Relaxed structures: Ga5Al3As7Sb

One point defect at a time was put into Ga5Al3As7Sb: As vacancy (site 2 of 7); As vacancy (site 4 of 7). The perfect cell has 32 atoms. Its lattice was held, and the atoms relaxed.

Ga5Al3As7Sb (Pm), relaxed in r2SCAN:
{"group": "Pm", "cell": {"a": 7.016, "b": 4.055, "c": 13.436, "beta": 100.08}, "sites": [["Al", "1a", 0.0014, 0, 0.0027], ["Al", "1a", 0.2516, 0, 0.7505], ["Al", "1b", 0.4999, 0.5, 0.002], ["As", "1a", 0.1871, 0, 0.5623], ["As", "1a", 0.4335, 0, 0.3079], ["As", "1a", 0.6875, 0, 0.0628], ["As", "1a", 0.9424, 0, 0.8171], ["As", "1b", 0.187, 0.5, 0.0616], ["As", "1b", 0.4355, 0.5, 0.8153], ["As", "1b", 0.9397, 0.5, 0.3101], ["Ga", "1a", 0.4834, 0, 0.4925], ["Ga", "1a", 0.7505, 0, 0.2502], ["Ga", "1b", 0.0114, 0.5, 0.4958], ["Ga", "1b", 0.2489, 0.5, 0.2466], ["Ga", "1b", 0.7527, 0.5, 0.76], ["Sb", "1b", 0.6875, 0.5, 0.5628]]}

Ga5Al3As7Sb (Pm), relaxed in PBEsol:
{"group": "Pm", "cell": {"a": 7.005, "b": 4.051, "c": 13.416, "beta": 100.1}, "sites": [["Al", "1a", 0.0013, 0, 0.0026], ["Al", "1a", 0.2516, 0, 0.7503], ["Al", "1b", 0.5, 0.5, 0.002], ["As", "1a", 0.1868, 0, 0.5621], ["As", "1a", 0.4336, 0, 0.3079], ["As", "1a", 0.6875, 0, 0.0631], ["As", "1a", 0.9422, 0, 0.8168], ["As", "1b", 0.187, 0.5, 0.0616], ["As", "1b", 0.4357, 0.5, 0.8152], ["As", "1b", 0.9396, 0.5, 0.3101], ["Ga", "1a", 0.4835, 0, 0.4925], ["Ga", "1a", 0.7505, 0, 0.2504], ["Ga", "1b", 0.0114, 0.5, 0.4958], ["Ga", "1b", 0.249, 0.5, 0.2467], ["Ga", "1b", 0.7528, 0.5, 0.76], ["Sb", "1b", 0.6876, 0.5, 0.5629]]}

A neutral As vacancy (site 2 of 7) in Ga5Al3As7Sb (Pm), 32-atom cell, relaxed in r2SCAN:
31
Lattice="-7.0162 4.055 0.0031 -7.0162 -4.055 0.0031 4.6716 0 13.2263" pbc="T T T"
Al -3.637 -2.063 0.036
Al -7.024 0 0.025
Al -3.637 2.063 0.036
As -5.992 -2.127 0.733
As -5.992 2.127 0.733
As -9.397 0 0.815
As -2.462 0 0.755
Ga -5.895 -2.062 3.218
Ga -2.35 0 3.245
Ga -5.895 2.062 3.218
Ga -9.382 0 3.286
As -4.704 0 4.025
As -8.202 -2.03 4.099
As -11.723 0 4.092
As -8.202 2.03 4.099
Ga -4.646 0 6.535
Ga 2.283 0 6.536
Ga -8.117 -2.048 6.566
Ga -8.117 2.048 6.566
As -6.949 0 7.351
As 0.023 0 7.433
Sb -3.453 -2.081 7.659
Sb -3.453 2.081 7.659
Al -6.434 0 9.725
Al -0.068 0 9.926
Ga -3.342 -2.3 10.421
Ga -3.342 2.3 10.421
As -5.863 -2.076 10.801
As -2.369 0 10.814
As -5.863 2.076 10.801
Al 4.422 0 12.827

A neutral As vacancy (site 2 of 7) in Ga5Al3As7Sb (Pm), 32-atom cell, relaxed in PBEsol:
31
Lattice="-7.0047 4.0507 0.0044 -7.0047 -4.0507 0.0044 4.6615 0 13.2049" pbc="T T T"
Al -3.635 -2.063 0.038
Al -7.001 0 0.016
Al -3.635 2.063 0.038
As -5.992 -2.137 0.729
As -2.454 0 0.744
As -5.992 2.137 0.729
As -9.373 0 0.811
Ga -5.887 -2.059 3.21
Ga -2.341 0 3.228
Ga -5.887 2.059 3.21
Ga -9.367 0 3.276
As -4.694 0 4.011
As -8.194 -2.027 4.095
As -11.707 0 4.087
As -8.194 2.027 4.095
Ga -4.631 0 6.515
Ga 2.292 0 6.524
Ga -8.116 -2.049 6.559
Ga -8.116 2.049 6.559
As -6.945 0 7.326
As 0.02 0 7.423
Sb -3.463 -2.075 7.683
Sb -3.463 2.075 7.683
Al -6.399 0 9.705
Al -0.087 0 9.917
Ga -3.317 -2.335 10.442
Ga -3.317 2.335 10.442
As -5.842 -2.086 10.785
As -2.398 0 10.78
As -5.842 2.086 10.785
Al 4.413 0 12.772

A neutral As vacancy (site 4 of 7) in Ga5Al3As7Sb (Pm), 32-atom cell, spin-polarized, relaxed in r2SCAN:
31
Lattice="-7.0162 4.055 0.0031 -7.0162 -4.055 0.0031 4.6716 0 13.2263" pbc="T T T"
Al -3.566 -2.028 0.018
Al -3.631 2.028 0.039
Al -7.032 0.024 0.068
Al -7.032 4.031 0.068
As -5.889 -2.028 0.826
As -9.406 -0.008 0.815
As -2.389 0.008 0.812
As -5.952 2.028 1.03
Ga -5.841 -2.028 3.265
Ga -9.502 -0.161 3.265
Ga -2.486 0.161 3.262
Ga -6.128 2.028 3.638
As -8.166 -2.028 4.143
As -11.765 0.002 4.145
As -4.748 -0.002 4.142
Ga -7.812 2.028 6.058
Ga -4.687 -3.962 6.587
Ga -8.067 -2.028 6.619
Ga -4.687 -0.093 6.587
Sb -3.194 -2.028 7.348
As -6.97 0.019 7.378
As 0.046 -0.019 7.375
Sb -3.502 2.028 7.446
Al -7.001 0.008 9.886
Al 0.016 -0.008 9.883
Ga -3.442 -2.028 10.015
Ga -3.5 2.028 10.052
As -5.849 -2.028 10.733
As -9.31 -0.013 10.833
As -2.294 0.013 10.83
As -5.865 2.028 10.776

A neutral As vacancy (site 4 of 7) in Ga5Al3As7Sb (Pm), 32-atom cell, spin-polarized, relaxed in PBEsol:
31
Lattice="-7.0047 4.0507 0.0044 -7.0047 -4.0507 0.0044 4.6615 0 13.2049" pbc="T T T"
Al -3.551 -2.025 0.026
Al -7.02 0.025 0.076
Al -3.612 2.025 0.051
Al -7.02 4.026 0.076
As -5.875 -2.025 0.829
As -9.383 -0.005 0.841
As -2.379 0.005 0.836
As -5.931 2.025 1.035
Ga -5.831 -2.025 3.268
Ga -9.441 -0.106 3.309
Ga -2.437 0.106 3.305
Ga -6.086 2.025 3.609
As -8.145 -2.025 4.148
As -11.736 0.005 4.15
As -4.731 -0.005 4.145
Ga -7.847 2.025 5.886
Ga -4.721 -3.943 6.586
Ga -8.044 -2.025 6.612
Ga -4.721 -0.108 6.586
Sb -3.17 -2.025 7.346
As 0.001 -0.058 7.347
As -7.003 0.058 7.351
Sb -3.493 2.025 7.428
Al -6.997 0.013 9.862
Al 0.008 -0.013 9.857
Ga -3.443 -2.025 10.011
Ga -3.5 2.025 10.033
As -5.843 -2.025 10.71
As -9.3 -0.016 10.818
As -2.295 0.016 10.814
As -5.858 2.025 10.762
